Relaxed structures: CaPbHfTiO6

Biaxial strain was applied to CaPbHfTiO6 in the (110) plane. Positive strain is tensile. The atoms and the rest of the lattice relaxed, so that the only stress is the imposed one.

CaPbHfTiO6 (I-4), -2% biaxial strain in the (110) plane, relaxed in PBE (GPAW):
{"group": "C2", "cell": {"a": 7.787, "b": 7.981, "c": 5.599, "beta": 133.93}, "sites": [["Ca", "2a", 0, 0.498, 0], ["Hf", "2b", 0, 0.7487, 0.5], ["O", "2b", 0, 0.0077, 0.5], ["O", "2b", 0, 0.4933, 0.5], ["O", "4c", 0.1852, 0.265, 0.3856], ["O", "4c", 0.2003, 0.738, 0.0119], ["Pb", "2a", 0, 0.9976, 0], ["Ti", "2b", 0, 0.2487, 0.5]]}

CaPbHfTiO6 (I-4), -1% biaxial strain in the (110) plane, relaxed in PBE (GPAW):
{"group": "C2", "cell": {"a": 7.866, "b": 8.062, "c": 5.609, "beta": 134.48}, "sites": [["Ca", "2a", 0, 0.4988, 0], ["Hf", "2b", 0, 0.7491, 0.5], ["O", "2b", 0, 0.0072, 0.5], ["O", "2b", 0, 0.4937, 0.5], ["O", "4c", 0.1862, 0.2644, 0.3872], ["O", "4c", 0.2004, 0.7377, 0.013], ["Pb", "2a", 0, 0.9978, 0], ["Ti", "2b", 0, 0.2491, 0.5]]}

CaPbHfTiO6 (I-4), +1% biaxial strain in the (110) plane, relaxed in PBE (GPAW):
{"group": "C2", "cell": {"a": 7.888, "b": 8.225, "c": 5.622, "beta": 134.46}, "sites": [["Ca", "2a", 0, 0.4966, 0], ["Hf", "2b", 0, 0.2471, 0.5], ["O", "2b", 0, 0.508, 0.5], ["O", "2b", 0, 0.9963, 0.5], ["O", "4c", 0.1871, 0.7403, 0.987], ["O", "4c", 0.2037, 0.2678, 0.3917], ["Pb", "2a", 0, 0.9892, 0], ["Ti", "2b", 0, 0.7465, 0.5]]}

CaPbHfTiO6 (I-4), +2% biaxial strain in the (110) plane, relaxed in PBE (GPAW):
{"group": "C2", "cell": {"a": 7.837, "b": 8.307, "c": 5.63, "beta": 133.96}, "sites": [["Ca", "2a", 0, 0.4925, 0], ["Hf", "2b", 0, 0.2439, 0.5], ["O", "2b", 0, 0.5106, 0.5], ["O", "2b", 0, 0.9991, 0.5], ["O", "4c", 0.1887, 0.7432, 0.9882], ["O", "4c", 0.2071, 0.2727, 0.3974], ["Pb", "2a", 0, 0.9795, 0], ["Ti", "2b", 0, 0.7426, 0.5]]}

CaPbHfTiO6 (I-4), +2% biaxial strain in the (110) plane, other dimensions held, relaxed in PBE (GPAW):
{"group": "C2", "cell": {"a": 7.946, "b": 8.307, "c": 5.675, "beta": 134.43}, "sites": [["Ca", "2a", 0, 0.491, 0], ["Hf", "2b", 0, 0.2442, 0.5], ["O", "2b", 0, 0.5111, 0.5], ["O", "2b", 0, 0.9992, 0.5], ["O", "4c", 0.1904, 0.7447, 0.9878], ["O", "4c", 0.209, 0.272, 0.4025], ["Pb", "2a", 0, 0.9779, 0], ["Ti", "2b", 0, 0.7432, 0.5]]}
